Relaxed structures: CeAgGe

In CeAgGe, every Ag atom was replaced by Li, Cu or Au. Each began in the structure of CeAgGe, and the atoms and the lattice relaxed within its symmetry.

CeAgGe (P63mc), spin-polarized, relaxed in rev-vdW-DF2 (VASP):
{"group": "P6_3mc", "cell": {"a": 4.543, "c": 7.453}, "sites": [["Ag", "2b", "1/3", "2/3", 0.2404], ["Ce", "2a", 0, 0, 0.0115], ["Ge", "2b", "1/3", "2/3", 0.7882]]}

CeAgGe (P63mc), spin-polarized, relaxed in HSE06 (our DFT code):
{"group": "P6_3mc", "cell": {"a": 4.566, "c": 7.777}, "sites": [["Ag", "2b", "1/3", "2/3", 0.2375], ["Ce", "2a", 0, 0, 0.0067], ["Ge", "2b", "1/3", "2/3", 0.7959]]}

CeAgGe (P63mc), spin-polarized, relaxed in HISS (our DFT code):
{"group": "P6_3mc", "cell": {"a": 4.559, "c": 7.805}, "sites": [["Ag", "2b", "1/3", "2/3", 0.2387], ["Ce", "2a", 0, 0, 0.0065], ["Ge", "2b", "1/3", "2/3", 0.7949]]}

CeLiGe (P63/mmc), spin-polarized, unstable to distortion according to a learned potential, relaxed in rev-vdW-DF2 (VASP):
{"group": "P6_3/mmc", "cell": {"a": 4.499, "c": 7.192}, "sites": [["Ce", "2a", 0, 0, 0], ["Ge", "2d", "1/3", "2/3", 0.75], ["Li", "2c", "1/3", "2/3", 0.25]]}

CeLiGe (P63/mmc), spin-polarized, unstable to distortion according to a learned potential, relaxed in GAM (VASP) (doubtful):
{"group": "P6_3/mmc", "cell": {"a": 4.705, "c": 7.488}, "sites": [["Ce", "2a", 0, 0, 0], ["Ge", "2d", "1/3", "2/3", 0.75], ["Li", "2c", "1/3", "2/3", 0.25]]}

CeLiGe (P63/mmc), spin-polarized, unstable to distortion according to a learned potential, relaxed in HSE06 (our DFT code) (doubtful):
{"group": "P6_3/mmc", "cell": {"a": 4.488, "c": 7.332}, "sites": [["Ce", "2a", 0, 0, 0], ["Ge", "2d", "1/3", "2/3", 0.75], ["Li", "2c", "1/3", "2/3", 0.25]]}

CeLiGe (P63/mmc), spin-polarized, unstable to distortion according to a learned potential, relaxed in HISS (our DFT code) (doubtful):
{"group": "P6_3/mmc", "cell": {"a": 4.475, "c": 7.441}, "sites": [["Ce", "2a", 0, 0, 0], ["Ge", "2d", "1/3", "2/3", 0.75], ["Li", "2c", "1/3", "2/3", 0.25]]}

CeCuGe (P63/mmc), spin-polarized, relaxed in GAM (VASP) (doubtful: it relaxed to a cell whose proportions differ from the given one's by over 8%):
{"group": "P6_3/mmc", "cell": {"a": 4.521, "c": 7.259}, "sites": [["Ce", "2a", 0, 0, 0], ["Cu", "2c", "1/3", "2/3", 0.25], ["Ge", "2d", "1/3", "2/3", 0.75]]}

CeCuGe (P63/mmc), spin-polarized, relaxed in r2SCAN (our DFT code):
{"group": "P6_3/mmc", "cell": {"a": 4.262, "c": 8.077}, "sites": [["Ce", "2a", 0, 0, 0], ["Cu", "2c", "1/3", "2/3", 0.25], ["Ge", "2d", "1/3", "2/3", 0.75]]}

CeCuGe (P63/mmc), spin-polarized, relaxed in HSE06 (our DFT code):
{"group": "P6_3/mmc", "cell": {"a": 4.324, "c": 7.981}, "sites": [["Ce", "2a", 0, 0, 0], ["Cu", "2c", "1/3", "2/3", 0.25], ["Ge", "2d", "1/3", "2/3", 0.75]]}
